Relaxed structures: ZrMoS4

In ZrMoS4, every Mo atom was replaced by V or W. Each began in the structure of ZrMoS4, and the atoms and the lattice relaxed within its symmetry.

ZrMoS4 (Cm), relaxed in rVV10 (our DFT code):
{"group": "Cm", "cell": {"a": 12.237, "b": 3.383, "c": 5.976, "beta": 100.36}, "sites": [["Mo", "2a", 0.001, 0.5, 0.5025], ["S", "2a", 0.1281, 0, 0.3975], ["S", "2a", 0.1334, 0.5, 0.869], ["S", "2a", 0.3672, 0, 0.7689], ["S", "2a", 0.3722, 0.5, 0.3032], ["Zr", "2a", 0.0001, 0, 0.9931]]}

ZrMoS4 (Cm), relaxed in optB86b-vdW (VASP):
{"group": "Cm", "cell": {"a": 12.122, "b": 3.329, "c": 5.886, "beta": 100.34}, "sites": [["Mo", "2a", 0.499, 0, 0.4974], ["S", "2a", 0.1283, 0, 0.6966], ["S", "2a", 0.1338, 0.5, 0.2324], ["S", "2a", 0.3657, 0, 0.131], ["S", "2a", 0.3713, 0.5, 0.6015], ["Zr", "2a", 0.4999, 0.5, 0.007]]}

ZrMoS4 (Cm), relaxed in vdW-DF3-opt1 (Quantum ESPRESSO):
{"group": "Cm", "cell": {"a": 11.994, "b": 3.321, "c": 5.87, "beta": 100.55}, "sites": [["Mo", "2a", 0.0012, 0.5, 0.5031], ["S", "2a", 0.1297, 0, 0.3993], ["S", "2a", 0.1353, 0.5, 0.8698], ["S", "2a", 0.365, 0, 0.7661], ["S", "2a", 0.3707, 0.5, 0.3024], ["Zr", "2a", 0, 0, 0.9932]]}

ZrMoS4 (Cm), relaxed in r2SCAN+D3(BJ)-ATM (our DFT code):
{"group": "Cm", "cell": {"a": 12.298, "b": 3.344, "c": 5.91, "beta": 99.94}, "sites": [["Mo", "2a", 0.0009, 0.5, 0.5015], ["S", "2a", 0.1254, 0, 0.3968], ["S", "2a", 0.1311, 0.5, 0.866], ["S", "2a", 0.3696, 0, 0.7703], ["S", "2a", 0.3749, 0.5, 0.3067], ["Zr", "2a", 0.0002, 0, 0.9927]]}

ZrMoS4 (Cm), relaxed in HSE06+D3(BJ) (our DFT code):
{"group": "Cm", "cell": {"a": 11.765, "b": 3.28, "c": 5.828, "beta": 100.43}, "sites": [["Mo", "2a", 0.001, 0.5, 0.5007], ["S", "2a", 0.1312, 0, 0.4004], ["S", "2a", 0.1363, 0.5, 0.8675], ["S", "2a", 0.3643, 0, 0.7659], ["S", "2a", 0.3692, 0.5, 0.3046], ["Zr", "2a", 0.0001, 0, 0.9949]]}

ZrMoS4 (Cm), relaxed in LDA (SIESTA):
{"group": "Cm", "cell": {"a": 11.662, "b": 3.285, "c": 5.806, "beta": 100.93}, "sites": [["Mo", "2a", 0.0014, 0.5, 0.5033], ["S", "2a", 0.1332, 0, 0.4016], ["S", "2a", 0.1386, 0.5, 0.8722], ["S", "2a", 0.3615, 0, 0.763], ["S", "2a", 0.3673, 0.5, 0.2999], ["Zr", "2a", 0.5, 0.5, 0.9939]]}

ZrVS4 (Cm), spin-polarized, relaxed in rVV10 (our DFT code):
{"group": "Cm", "cell": {"a": 12.059, "b": 3.424, "c": 5.957, "beta": 100.12}, "sites": [["S", "2a", 0.1251, 0, 0.3975], ["S", "2a", 0.1324, 0.5, 0.8643], ["S", "2a", 0.3681, 0, 0.7655], ["S", "2a", 0.3749, 0.5, 0.3089], ["V", "2a", 0.002, 0.5, 0.5041], ["Zr", "2a", 0.4994, 0.5, 0.9936]]}

ZrVS4 (Cm), spin-polarized, relaxed in HSE06+D3(BJ) (our DFT code):
{"group": "Cm", "cell": {"a": 11.752, "b": 3.347, "c": 5.8, "beta": 99.44}, "sites": [["S", "2a", 0.1269, 0, 0.6872], ["S", "2a", 0.1322, 0.5, 0.232], ["S", "2a", 0.3666, 0, 0.1409], ["S", "2a", 0.3734, 0.5, 0.6025], ["V", "2a", 0.4988, 0, 0.4998], ["Zr", "2a", 0.0001, 0, 0.0036]]}

ZrVS4 (Cm), spin-polarized, relaxed in LDA (SIESTA):
{"group": "Cm", "cell": {"a": 11.504, "b": 3.31, "c": 5.771, "beta": 100.7}, "sites": [["S", "2a", 0.1298, 0, 0.403], ["S", "2a", 0.1375, 0.5, 0.8662], ["S", "2a", 0.3624, 0, 0.7575], ["S", "2a", 0.3704, 0.5, 0.3079], ["V", "2a", 0.0032, 0.5, 0.5051], ["Zr", "2a", 0.4987, 0.5, 0.9944]]}

ZrWS4 (Cm), relaxed in rVV10 (our DFT code):
{"group": "Cm", "cell": {"a": 12.366, "b": 3.367, "c": 5.971, "beta": 100.24}, "sites": [["S", "2a", 0.1266, 0, 0.3963], ["S", "2a", 0.1333, 0.5, 0.8679], ["S", "2a", 0.3675, 0, 0.7692], ["S", "2a", 0.3736, 0.5, 0.3033], ["W", "2a", 0.0006, 0.5, 0.5069], ["Zr", "2a", 0.0004, 0, 0.9904]]}

ZrWS4 (Cm), relaxed in optB86b-vdW (VASP):
{"group": "Cm", "cell": {"a": 12.283, "b": 3.317, "c": 5.881, "beta": 100.22}, "sites": [["S", "2a", 0.1267, 0, 0.3964], ["S", "2a", 0.1343, 0.5, 0.8688], ["S", "2a", 0.3664, 0, 0.7684], ["S", "2a", 0.3736, 0.5, 0.3029], ["W", "2a", 0.0007, 0.5, 0.5085], ["Zr", "2a", 0.0003, 0, 0.989]]}

ZrWS4 (Cm), relaxed in vdW-DF3-opt1 (Quantum ESPRESSO):
{"group": "Cm", "cell": {"a": 12.138, "b": 3.309, "c": 5.867, "beta": 100.4}, "sites": [["S", "2a", 0.128, 0, 0.3973], ["S", "2a", 0.1354, 0.5, 0.8696], ["S", "2a", 0.3652, 0, 0.7672], ["S", "2a", 0.3723, 0.5, 0.3021], ["W", "2a", 0.0008, 0.5, 0.5081], ["Zr", "2a", 0.0003, 0, 0.9898]]}

ZrWS4 (Cm), relaxed in r2SCAN+D3(BJ)-ATM (our DFT code):
{"group": "Cm", "cell": {"a": 12.468, "b": 3.325, "c": 5.895, "beta": 100.08}, "sites": [["S", "2a", 0.1229, 0, 0.3947], ["S", "2a", 0.1319, 0.5, 0.8677], ["S", "2a", 0.3689, 0, 0.7698], ["S", "2a", 0.3773, 0.5, 0.3043], ["W", "2a", 0.0005, 0.5, 0.5126], ["Zr", "2a", 0.0004, 0, 0.985]]}

ZrWS4 (Cm), relaxed in HSE06+D3(BJ) (our DFT code):
{"group": "Cm", "cell": {"a": 11.932, "b": 3.266, "c": 5.818, "beta": 100.65}, "sites": [["S", "2a", 0.128, 0, 0.6995], ["S", "2a", 0.1372, 0.5, 0.2339], ["S", "2a", 0.362, 0, 0.1284], ["S", "2a", 0.3719, 0.5, 0.6038], ["W", "2a", 0.4993, 0, 0.4852], ["Zr", "2a", 0.4996, 0.5, 0.0153]]}

ZrWS4 (Cm), relaxed in LDA (SIESTA):
{"group": "Cm", "cell": {"a": 11.752, "b": 3.272, "c": 5.808, "beta": 100.7}, "sites": [["S", "2a", 0.1321, 0, 0.4], ["S", "2a", 0.1383, 0.5, 0.8702], ["S", "2a", 0.362, 0, 0.7644], ["S", "2a", 0.3684, 0.5, 0.3008], ["W", "2a", 0.0011, 0.5, 0.5058], ["Zr", "2a", 0.0002, 0, 0.9928]]}

ZrVS4 (Cm), held on the lattice of ZrMoS4, spin-polarized, relaxed in r2SCAN+D3(BJ) (our DFT code):
{"group": "Cm", "cell": {"a": 12.207, "b": 3.337, "c": 5.908, "beta": 100.14}, "sites": [["S", "2a", 0.1227, 0, 0.3974], ["S", "2a", 0.1302, 0.5, 0.8633], ["S", "2a", 0.3705, 0, 0.7659], ["S", "2a", 0.3775, 0.5, 0.309], ["V", "2a", 0.0014, 0.5, 0.5044], ["Zr", "2a", 0.4998, 0.5, 0.9941]]}

ZrVS4 (Cm), held on the lattice of ZrMoS4, spin-polarized, relaxed in rVV10 (our DFT code):
{"group": "Cm", "cell": {"a": 12.233, "b": 3.383, "c": 5.976, "beta": 100.36}, "sites": [["S", "2a", 0.124, 0, 0.3984], ["S", "2a", 0.1314, 0.5, 0.8647], ["S", "2a", 0.3693, 0, 0.7645], ["S", "2a", 0.3761, 0.5, 0.3076], ["V", "2a", 0.0017, 0.5, 0.5044], ["Zr", "2a", 0.4995, 0.5, 0.9945]]}

ZrVS4 (Cm), held on the lattice of ZrMoS4, spin-polarized, relaxed in HSE06+D3(BJ) (our DFT code):
{"group": "Cm", "cell": {"a": 11.76, "b": 3.28, "c": 5.828, "beta": 100.47}, "sites": [["S", "2a", 0.1277, 0, 0.6917], ["S", "2a", 0.133, 0.5, 0.2366], ["S", "2a", 0.3658, 0, 0.1375], ["S", "2a", 0.3728, 0.5, 0.5994], ["V", "2a", 0.4988, 0, 0.4986], ["Zr", "2a", 0.5, 0.5, 0.0022]]}

ZrVS4 (Cm), held on the lattice of ZrMoS4, spin-polarized, relaxed in LDA (SIESTA):
{"group": "Cm", "cell": {"a": 11.661, "b": 3.285, "c": 5.805, "beta": 100.92}, "sites": [["S", "2a", 0.1285, 0, 0.4033], ["S", "2a", 0.1362, 0.5, 0.8662], ["S", "2a", 0.3638, 0, 0.7568], ["S", "2a", 0.3718, 0.5, 0.3067], ["V", "2a", 0.0028, 0.5, 0.5056], ["Zr", "2a", 0.4989, 0.5, 0.9952]]}
